Crystal record: Ti4AsPS4 (P2/m)

This crystal was modelled from Ti2PS2 (R-3m) by replacing 50% of the P by As in an ordered pattern.

Method
r2SCAN+D3(BJ): meta-GGA DFT (our DFT code), gave the structure
HSE06+D3(BJ): hybrid DFT (our DFT code), relaxed for itself
rVV10: plane-wave DFT (our DFT code), relaxed for itself

Computing times, on virtual CPUs of a shared Intel Xeon server
Method | k-points | One run
r2SCAN+D3(BJ) (our DFT code) | 9×5×4 | 2.1 min on 1 CPU
r2SCAN+D3(BJ) (VASP) | 9×5×4 | not given
rVV10 (our DFT code) | 9×5×4 | 90 s on 1 CPU
r2SCAN+rVV10 (VASP) | 9×5×4 | not given
HISS (our DFT code) | 9×5×4 | 2.6 min on 4 CPUs
HSE06+D3(BJ) (our DFT code) | 9×5×4 | 1.9 min on 4 CPUs
One run is the wall time to compute the 10-atom cell from scratch, at fixed geometry with those k-points, plus any analysis of its bands, orbitals and charges, which differs between methods.

The formation energy's elemental references include orthorhombic P and the S8 molecule. HSE06+D3(BJ) (our DFT code): In tests on layered crystals, this functional made a layer's own lattice about 1% too small, and put the layers about 3% too close. HSE06+D3(BJ) tends to make a metal's bands too wide and its moments too large, so a GGA is often nearer to measurement. The density of states is a broadened average over interpolated bands, and can be 20% or more from the value at the Fermi level itself.

Structure
The crystal is monoclinic (P2/m). Its primitive cell in extended XYZ format, in Å:
10
Lattice="3.4622 0 0 0 -6.0146 0.0028 0 2.0089 -8.6175" pbc="T T T"
As 0 0 0
P 1.731 -3.007 0.001
S 0 -4.003 -2.911
S 1.731 -0.999 -2.853
S 0 -0.003 -5.704
S 1.731 -3.007 -5.761
Ti 1.731 0.948 -7.061
Ti 0 -1.955 -7.108
Ti 1.731 -4.954 -1.554
Ti 0 -2.051 -1.507

Stability
At 0 K, r2SCAN+D3(BJ) finds no imaginary vibration at the zone centre.

Properties
Formation energy (eV/atom): r2SCAN+D3(BJ) gives −1.395, HSE06+D3(BJ) gives −1.381, rVV10 gives −1.214
Volume per atom (Å³): r2SCAN+D3(BJ) gives 17.94, HSE06+D3(BJ) gives 16.82, rVV10 gives 18.63
Bulk modulus (GPa): HSE06+D3(BJ) gives 70, rVV10 gives 54
Density of states within 0.4 eV of E_F (states/eV per atom): r2SCAN+D3(BJ) gives 0.52, HSE06+D3(BJ) gives 0.34, rVV10 gives 0.63

It has no band gap in r2SCAN+D3(BJ), and the states at the Fermi level are mainly Ti d. It has none in HISS or HSE06+D3(BJ) either.